Relaxed structures: CaO

Films of CaO were cut with (001) or (110) faces. Each has the bulk's composition, and bare surfaces. The in-plane lattice was held at the bulk's, and all atoms relaxed.

The (001) surface of CaO (Fm-3m), 14.2 Å film, relaxed in LDA (GPAW):
12
Lattice="3.3369 0 0 0 3.3369 0 0 0 24.799" pbc="T T F"
Ca 1.668 1.668 6.527
O 0 0 6.554
O 1.668 1.668 8.847
Ca 0 0 8.859
O 0 0 11.224
Ca 1.668 1.668 11.218
Ca 0 0 13.581
O 1.668 1.668 13.575
Ca 1.668 1.668 15.94
O 0 0 15.952
O 1.668 1.668 18.245
Ca 0 0 18.272

The (110) surface of CaO (Fm-3m), 13.3 Å film, relaxed in LDA (GPAW):
16
Lattice="3.3369 0 0 0 4.7191 0 0 0 24.6804" pbc="T T F"
O 1.668 0 6.64
Ca 1.668 2.36 6.595
Ca 0 0 8.113
O 0 2.36 8.085
O 1.668 0 9.879
Ca 1.668 2.36 9.854
Ca 0 0 11.497
O 0 2.36 11.476
O 1.668 0 13.204
Ca 1.668 2.36 13.183
Ca 0 0 14.827
O 0 2.36 14.802
O 1.668 0 16.595
Ca 1.668 2.36 16.567
O 0 2.36 18.041
Ca 0 0 18.085
